Relaxed structures: GeSc2Te4

Films of GeSc2Te4 with (100) faces were cut to different thicknesses. Each has the bulk's composition, and bare surfaces. Indices refer to the conventional cell of the ordered crystal (I-4m2). The in-plane lattice was held at the bulk's, and all atoms relaxed.

The (100) surface of GeSc2Te4 (I-4m2), 5.8 Å film, relaxed in PBEsol (Quantum ESPRESSO):
14
Lattice="5.8263 0 0 0 11.5212 0 0 0 15.9128" pbc="T T F"
Te 2.913 2.758 6.124
Te 0 5.638 6.184
Te 2.913 8.78 6.386
Ge 2.913 5.909 6.535
Te 0 11.493 6.662
Sc 0 2.828 6.796
Sc 2.913 0.038 6.968
Sc 0 5.799 8.945
Sc 2.913 8.588 9.117
Te 2.913 5.732 9.251
Ge 0 0.148 9.378
Te 0 3.02 9.526
Te 2.913 11.398 9.729
Te 0 8.519 9.789

The (100) surface of GeSc2Te4 (I-4m2), 8.7 Å film, relaxed in PBEsol (Quantum ESPRESSO):
21
Lattice="5.8263 0 0 0 11.5212 0 0 0 18.8256" pbc="T T F"
Te 2.913 2.829 6.041
Te 0 11.508 6.414
Te 0 5.639 6.491
Te 2.913 8.791 6.543
Sc 2.913 0.071 6.616
Sc 0 2.826 6.659
Ge 2.913 6.085 6.669
Te 2.913 0.049 9.413
Te 0 2.787 9.413
Te 2.913 5.646 9.413
Sc 0 5.686 9.413
Te 0 8.501 9.413
Sc 2.913 8.597 9.413
Ge 0 11.329 9.413
Sc 2.913 0.071 12.209
Sc 0 2.826 12.167
Ge 2.913 6.085 12.157
Te 0 5.639 12.335
Te 2.913 8.791 12.283
Te 0 11.508 12.411
Te 2.913 2.829 12.784

The (100) surface of GeSc2Te4 (I-4m2), 11.7 Å film, relaxed in PBEsol (Quantum ESPRESSO):
28
Lattice="5.8263 0 0 0 11.5212 0 0 0 21.7384" pbc="T T F"
Te 2.913 2.783 6.104
Te 0 5.652 6.326
Te 0 0.003 6.422
Te 2.913 8.782 6.444
Ge 2.913 5.959 6.597
Sc 2.913 0.028 6.799
Sc 0 2.86 6.782
Sc 0 5.774 9.146
Ge 0 11.459 9.175
Te 2.913 5.722 9.319
Sc 2.913 8.612 9.251
Te 0 2.892 9.511
Te 0 8.595 9.48
Te 2.913 0.005 9.57
Te 0 5.766 12.169
Te 2.913 8.653 12.228
Te 2.913 2.834 12.259
Te 0 11.483 12.419
Sc 0 2.852 12.488
Sc 2.913 0.014 12.592
Ge 2.913 5.698 12.564
Sc 0 5.789 14.94
Sc 2.913 8.621 14.957
Ge 0 0.199 15.142
Te 0 3.021 15.295
Te 2.913 5.764 15.316
Te 2.913 11.413 15.413
Te 0 8.543 15.634

The (100) surface of GeSc2Te4 (I-4m2), 14.6 Å film, relaxed in PBEsol (Quantum ESPRESSO):
35
Lattice="5.8263 0 0 0 11.5212 0 0 0 24.6513" pbc="T T F"
Te 2.913 2.811 6.054
Te 0 11.52 6.382
Te 0 5.667 6.455
Te 2.913 8.763 6.529
Sc 2.913 0.043 6.664
Sc 0 2.851 6.712
Ge 2.913 6.009 6.665
Sc 0 5.703 9.315
Ge 0 11.383 9.256
Te 2.913 0.037 9.44
Te 0 2.82 9.444
Te 2.913 5.682 9.412
Sc 2.913 8.616 9.36
Te 0 8.528 9.516
Sc 2.913 0.12 12.326
Sc 0 2.841 12.326
Te 2.913 2.935 12.326
Te 0 5.715 12.326
Ge 2.913 6.006 12.326
Te 2.913 8.767 12.326
Te 0 11.488 12.326
Te 0 8.528 15.135
Te 2.913 0.037 15.211
Te 0 2.82 15.208
Te 2.913 5.682 15.239
Sc 0 5.703 15.336
Sc 2.913 8.616 15.292
Ge 0 11.383 15.395
Sc 0 2.851 17.939
Sc 2.913 0.043 17.987
Ge 2.913 6.009 17.987
Te 2.913 8.763 18.122
Te 0 5.667 18.196
Te 0 11.52 18.269
Te 2.913 2.811 18.597
